Relaxed structures: Mg2CdZnO4

A uniaxial stress strained Mg2CdZnO4 along [0001]. Positive strain is tensile. Indices refer to the conventional cell of the ordered crystal (R-3m). The atoms and the rest of the lattice relaxed, so that the only stress is the imposed one.

Mg2CdZnO4 (R-3m), +1% uniaxial strain along [0001], relaxed in PBEsol (Quantum ESPRESSO):
{"group": "R-3m", "cell": {"a": 3.064, "c": 30.68}, "sites": [["Cd", "3b", 0, 0, 0.5], ["Mg", "6c", 0, 0, 0.2541], ["O", "6c", 0, 0, 0.1171], ["O", "6c", 0, 0, 0.3738], ["Zn", "3a", 0, 0, 0]]}

Mg2CdZnO4 (R-3m), +1% uniaxial strain along [0001], relaxed in r2SCAN (VASP):
{"group": "R-3m", "cell": {"a": 3.061, "c": 30.741}, "sites": [["Cd", "3b", 0, 0, 0.5], ["Mg", "6c", 0, 0, 0.2542], ["O", "6c", 0, 0, 0.1169], ["O", "6c", 0, 0, 0.374], ["Zn", "3a", 0, 0, 0]]}

Mg2CdZnO4 (R-3m), +2% uniaxial strain along [0001], relaxed in PBEsol (Quantum ESPRESSO):
{"group": "R-3m", "cell": {"a": 3.057, "c": 30.984}, "sites": [["Cd", "3b", 0, 0, 0.5], ["Mg", "6c", 0, 0, 0.2541], ["O", "6c", 0, 0, 0.1171], ["O", "6c", 0, 0, 0.3738], ["Zn", "3a", 0, 0, 0]]}

Mg2CdZnO4 (R-3m), +2% uniaxial strain along [0001], relaxed in r2SCAN (VASP):
{"group": "R-3m", "cell": {"a": 3.054, "c": 31.046}, "sites": [["Cd", "3b", 0, 0, 0.5], ["Mg", "6c", 0, 0, 0.2541], ["O", "6c", 0, 0, 0.1169], ["O", "6c", 0, 0, 0.374], ["Zn", "3a", 0, 0, 0]]}

Mg2CdZnO4 (R-3m), +3% uniaxial strain along [0001], relaxed in PBEsol (Quantum ESPRESSO):
{"group": "R-3m", "cell": {"a": 3.05, "c": 31.288}, "sites": [["Cd", "3b", 0, 0, 0.5], ["Mg", "6c", 0, 0, 0.254], ["O", "6c", 0, 0, 0.1172], ["O", "6c", 0, 0, 0.3739], ["Zn", "3a", 0, 0, 0]]}

Mg2CdZnO4 (R-3m), +3% uniaxial strain along [0001], relaxed in r2SCAN (VASP):
{"group": "R-3m", "cell": {"a": 3.047, "c": 31.35}, "sites": [["Cd", "3b", 0, 0, 0.5], ["Mg", "6c", 0, 0, 0.2541], ["O", "6c", 0, 0, 0.1169], ["O", "6c", 0, 0, 0.3741], ["Zn", "3a", 0, 0, 0]]}

Mg2CdZnO4 (R-3m), +3% uniaxial strain along [0001], other dimensions held, relaxed in PBEsol (Quantum ESPRESSO):
{"group": "R-3m", "cell": {"a": 3.072, "c": 31.288}, "sites": [["Cd", "3b", 0, 0, 0.5], ["Mg", "6c", 0, 0, 0.254], ["O", "6c", 0, 0, 0.1172], ["O", "6c", 0, 0, 0.3738], ["Zn", "3a", 0, 0, 0]]}

Mg2CdZnO4 (R-3m), +3% uniaxial strain along [0001], other dimensions held, relaxed in r2SCAN (VASP):
{"group": "R-3m", "cell": {"a": 3.068, "c": 31.35}, "sites": [["Cd", "3b", 0, 0, 0.5], ["Mg", "6c", 0, 0, 0.2541], ["O", "6c", 0, 0, 0.117], ["O", "6c", 0, 0, 0.374], ["Zn", "3a", 0, 0, 0]]}
